Relaxed structures: NpCu2Ge2

In NpCu2Ge2, one Cu atom in 10 was replaced by Mn, Ni or Ag. All runs used one cell of 25 atoms, in which the atoms and the lattice relaxed.

NpCu2Ge2 (I4/mmm), spin-polarized, relaxed in PBEsol:
{"group": "I4/mmm", "cell": {"a": 3.997, "c": 10.212}, "sites": [["Cu", "4d", 0, 0.5, 0.25], ["Ge", "4e", 0, 0, 0.3801], ["Np", "2a", 0, 0, 0]]}

NpCu2Ge2 (I4/mmm), spin-polarized, relaxed in r2SCAN:
{"group": "I4/mmm", "cell": {"a": 4.078, "c": 10.208}, "sites": [["Cu", "4d", 0, 0.5, 0.25], ["Ge", "4e", 0, 0, 0.3787], ["Np", "2a", 0, 0, 0]]}

Mn substituting for Cu in NpCu2Ge2 (I4/mmm), 1 in 10, spin-polarized, relaxed in PBEsol:
{"group": "I-4", "cell": {"a": 8.945, "c": 10.207}, "sites": [["Cu", "2a", 0, 0, 0], ["Cu", "8g", 0.0983, 0.2982, 0.4996], ["Cu", "8g", 0.0997, 0.3012, 0.9991], ["Ge", "4f", 0, 0.5, 0.1305], ["Ge", "8g", 0.0995, 0.802, 0.6306], ["Ge", "8g", 0.1011, 0.7991, 0.8714], ["Mn", "2b", 0, 0, 0.5], ["Np", "2d", 0, 0.5, 0.75], ["Np", "8g", 0.1, 0.8007, 0.2499]]}

Ni substituting for Cu in NpCu2Ge2 (I4/mmm), 1 in 10, spin-polarized, relaxed in PBEsol:
{"group": "I-4", "cell": {"a": 8.938, "c": 10.157}, "sites": [["Cu", "2a", 0, 0, 0], ["Cu", "8g", 0.1002, 0.299, 0.999], ["Cu", "8g", 0.1011, 0.3006, 0.5005], ["Ge", "4f", 0, 0.5, 0.1295], ["Ge", "8g", 0.0981, 0.8036, 0.6269], ["Ge", "8g", 0.0998, 0.8005, 0.8682], ["Ni", "2b", 0, 0, 0.5], ["Np", "2d", 0, 0.5, 0.75], ["Np", "8g", 0.1005, 0.7996, 0.2511]]}

Ag substituting for Cu in NpCu2Ge2 (I4/mmm), 1 in 10, spin-polarized, relaxed in PBEsol:
{"group": "I-4", "cell": {"a": 8.976, "c": 10.3}, "sites": [["Ag", "2b", 0, 0, 0.5], ["Cu", "2a", 0, 0, 0], ["Cu", "8g", 0.0968, 0.3004, 0.0015], ["Cu", "8g", 0.0991, 0.3003, 0.4994], ["Ge", "4f", 0, 0.5, 0.1309], ["Ge", "8g", 0.1016, 0.8, 0.8721], ["Ge", "8g", 0.1048, 0.7905, 0.6349], ["Np", "2d", 0, 0.5, 0.75], ["Np", "8g", 0.0989, 0.8004, 0.2484]]}
